Crystal record: Mo2Ir5Pt (Amm2)

Mo2Ir5Pt was modelled from MoIr3 (P63/mmc) by replacing 16.7% of the Ir by Pt in an ordered pattern.

Structure relaxed by r2SCAN in the program VASP. Also run on that structure: the hybrid HSE06 (VASP). Relaxed separately: the machine-learned potential MACE-MPA-0.

Computing times, on virtual CPUs of a shared Intel Xeon server
Method | k-points | One run
r2SCAN (VASP) | 8×8×9 | not given
r2SCAN (GPAW) | 8×8×9 | 3.7 min on 8 CPUs
revTPSS (VASP) | 8×8×9 | not given
OFR2 (VASP) | 8×8×9 | not given
HSE06 (VASP) | 6×6×8 | not given
MACE-MPA-0 | n/a | under 1 s on 1 CPU
PBEsol+DMFT (w2dynamics) | 8×8×8 | not given
One run is the wall time to compute the 8-atom cell from scratch, at fixed geometry with those k-points, plus any analysis of its bands, orbitals and charges, which differs between methods. HSE06 (VASP) takes its exact exchange from every second k-point along each axis. DMFT's k-points and times are for primitive cells, which can have fewer atoms, and one run covers its bands and all the iterations of its loop.

HSE06 tends to make a metal's bands too wide and its moments too large, so a GGA is often nearer to measurement. The density of states is a broadened average over interpolated bands, and can be 20% or more from the value at the Fermi level itself.

data_Mo2Ir5Pt
_symmetry_space_group_name_H-M 'Amm2'
_symmetry_Int_Tables_number 38
_cell_length_a 4.413
_cell_length_b 5.536
_cell_length_c 9.548
_cell_angle_alpha 90
_cell_angle_beta 90
_cell_angle_gamma 90
loop_
_atom_site_label
_atom_site_fract_x
_atom_site_fract_y
_atom_site_fract_z
Mo1 0 0 0.6646
Mo2 0.5 0 0.3356
Pt1 0 0 0.1676
Ir1 0.5 0 0.8349
Ir2 0.5 0.252 0.0833
Ir3 0 0.2528 0.4154

Property | r2SCAN | HSE06 | MACE-MPA-0
Formation energy (eV/atom) | −0.310 | n/a | −0.284
Volume per atom (Å³) | 14.58 | n/a | 14.59
Bulk modulus (GPa) | n/a | n/a | 370
Density of states within 0.4 eV of E_F (states/eV per atom) | 0.74 | 0.53 | n/a

It has no band gap in r2SCAN, and the states at the Fermi level are mainly Ir d and Mo d. It has none in HSE06 either. Dynamical mean-field theory (PBEsol+DMFT in w2dynamics; U = 3.2 eV and J = 0.53 eV on Mo d) describes the paramagnet at 600 K. Such results depend on U and J. The paramagnet is a Fermi liquid. It has a mass enhancement of 1.0 and no large unscreened d moment.

At 0 K, MACE-MPA-0 finds no imaginary vibration in a supercell of 64 atoms. Its r2SCAN energy of mixing from MoIr3 and MoPt3 in the P63/mmc structure is +32 meV/atom.